Relaxed structures: Ca2SnTe3

In Ca2SnTe3, every Ca atom was replaced by Mg, Zn or Sr. Each began in the structure of Ca2SnTe3, and the atoms and the lattice relaxed within its symmetry.

Ca2SnTe3 (P-3m1), relaxed in PBEsol (our DFT code):
{"group": "P-3m1", "cell": {"a": 4.451, "c": 10.999}, "sites": [["Ca", "2d", "1/3", "2/3", 0.3352], ["Sn", "1a", 0, 0, 0], ["Te", "1b", 0, 0, 0.5], ["Te", "2d", "1/3", "2/3", 0.8318]]}

Ca2SnTe3 (P-3m1), relaxed in LDA (GPAW):
{"group": "P-3m1", "cell": {"a": 4.396, "c": 10.878}, "sites": [["Ca", "2d", "1/3", "2/3", 0.3355], ["Sn", "1a", 0, 0, 0], ["Te", "1b", 0, 0, 0.5], ["Te", "2d", "1/3", "2/3", 0.8314]]}

Ca2SnTe3 (P-3m1), relaxed in r2SCAN50 (VASP):
{"group": "P-3m1", "cell": {"a": 4.503, "c": 11.096}, "sites": [["Ca", "2d", "1/3", "2/3", 0.3342], ["Sn", "1a", 0, 0, 0], ["Te", "1b", 0, 0, 0.5], ["Te", "2d", "1/3", "2/3", 0.833]]}

Mg2SnTe3 (P-3m1), relaxed in r2SCAN (our DFT code):
{"group": "P-3m1", "cell": {"a": 4.313, "c": 10.619}, "sites": [["Mg", "2d", "1/3", "2/3", 0.3402], ["Sn", "1a", 0, 0, 0], ["Te", "1b", 0, 0, 0.5], ["Te", "2d", "1/3", "2/3", 0.8154]]}

Mg2SnTe3 (P-3m1), relaxed in PBEsol (our DFT code):
{"group": "P-3m1", "cell": {"a": 4.277, "c": 10.496}, "sites": [["Mg", "2d", "1/3", "2/3", 0.34], ["Sn", "1a", 0, 0, 0], ["Te", "1b", 0, 0, 0.5], ["Te", "2d", "1/3", "2/3", 0.8163]]}

Mg2SnTe3 (P-3m1), relaxed in LDA (GPAW):
{"group": "P-3m1", "cell": {"a": 4.229, "c": 10.375}, "sites": [["Mg", "2d", "1/3", "2/3", 0.3402], ["Sn", "1a", 0, 0, 0], ["Te", "1b", 0, 0, 0.5], ["Te", "2d", "1/3", "2/3", 0.8164]]}

Mg2SnTe3 (P-3m1), relaxed in HSE06 (our DFT code):
{"group": "P-3m1", "cell": {"a": 4.302, "c": 10.578}, "sites": [["Mg", "2d", "1/3", "2/3", 0.3403], ["Sn", "1a", 0, 0, 0], ["Te", "1b", 0, 0, 0.5], ["Te", "2d", "1/3", "2/3", 0.8152]]}

Zn2SnTe3 (P-3m1), unstable to distortion according to a learned potential, relaxed in PBEsol (our DFT code):
{"group": "P-3m1", "cell": {"a": 4.126, "c": 10.192}, "sites": [["Sn", "1a", 0, 0, 0], ["Te", "1b", 0, 0, 0.5], ["Te", "2d", "1/3", "2/3", 0.8098], ["Zn", "2d", "1/3", "2/3", 0.3463]]}

Zn2SnTe3 (P-3m1), unstable to distortion according to a learned potential, relaxed in LDA (GPAW):
{"group": "P-3m1", "cell": {"a": 4.074, "c": 10.074}, "sites": [["Sn", "1a", 0, 0, 0], ["Te", "1b", 0, 0, 0.5], ["Te", "2d", "1/3", "2/3", 0.8092], ["Zn", "2d", "1/3", "2/3", 0.3464]]}

Zn2SnTe3 (P-3m1), unstable to distortion according to a learned potential, relaxed in HSE06 (our DFT code):
{"group": "P-3m1", "cell": {"a": 4.189, "c": 10.294}, "sites": [["Sn", "1a", 0, 0, 0], ["Te", "1b", 0, 0, 0.5], ["Te", "2d", "1/3", "2/3", 0.8105], ["Zn", "2d", "1/3", "2/3", 0.3443]]}

Sr2SnTe3 (P-3m1), relaxed in PBEsol (our DFT code):
{"group": "P-3m1", "cell": {"a": 4.602, "c": 11.345}, "sites": [["Sn", "1a", 0, 0, 0], ["Sr", "2d", "1/3", "2/3", 0.3297], ["Te", "1b", 0, 0, 0.5], ["Te", "2d", "1/3", "2/3", 0.8428]]}

Sr2SnTe3 (P-3m1), relaxed in LDA (GPAW):
{"group": "P-3m1", "cell": {"a": 4.547, "c": 11.23}, "sites": [["Sn", "1a", 0, 0, 0], ["Sr", "2d", "1/3", "2/3", 0.3297], ["Te", "1b", 0, 0, 0.5], ["Te", "2d", "1/3", "2/3", 0.8427]]}

Sr2SnTe3 (P-3m1), relaxed in r2SCAN50 (VASP):
{"group": "P-3m1", "cell": {"a": 4.646, "c": 11.437}, "sites": [["Sn", "1a", 0, 0, 0], ["Sr", "2d", "1/3", "2/3", 0.3293], ["Te", "1b", 0, 0, 0.5], ["Te", "2d", "1/3", "2/3", 0.8433]]}

Sr2SnTe3 (P-3m1), relaxed in HSE06 (our DFT code):
{"group": "P-3m1", "cell": {"a": 4.664, "c": 11.468}, "sites": [["Sn", "1a", 0, 0, 0], ["Sr", "2d", "1/3", "2/3", 0.3294], ["Te", "1b", 0, 0, 0.5], ["Te", "2d", "1/3", "2/3", 0.843]]}

Sr2SnTe3 (P-3m1), held on the lattice of Ca2SnTe3, relaxed in r2SCAN (our DFT code):
{"group": "P-3m1", "cell": {"a": 4.515, "c": 11.132}, "sites": [["Sn", "1a", 0, 0, 0], ["Sr", "2d", "1/3", "2/3", 0.3299], ["Te", "1b", 0, 0, 0.5], ["Te", "2d", "1/3", "2/3", 0.8422]]}

Sr2SnTe3 (P-3m1), held on the lattice of Ca2SnTe3, relaxed in PBEsol (our DFT code):
{"group": "P-3m1", "cell": {"a": 4.452, "c": 10.994}, "sites": [["Sn", "1a", 0, 0, 0], ["Sr", "2d", "1/3", "2/3", 0.3302], ["Te", "1b", 0, 0, 0.5], ["Te", "2d", "1/3", "2/3", 0.8421]]}

Sr2SnTe3 (P-3m1), held on the lattice of Ca2SnTe3, relaxed in LDA (GPAW):
{"group": "P-3m1", "cell": {"a": 4.398, "c": 10.873}, "sites": [["Sn", "1a", 0, 0, 0], ["Sr", "2d", "1/3", "2/3", 0.3302], ["Te", "1b", 0, 0, 0.5], ["Te", "2d", "1/3", "2/3", 0.8421]]}

Sr2SnTe3 (P-3m1), held on the lattice of Ca2SnTe3, relaxed in HSE06 (our DFT code):
{"group": "P-3m1", "cell": {"a": 4.513, "c": 11.116}, "sites": [["Sn", "1a", 0, 0, 0], ["Sr", "2d", "1/3", "2/3", 0.3298], ["Te", "1b", 0, 0, 0.5], ["Te", "2d", "1/3", "2/3", 0.8425]]}
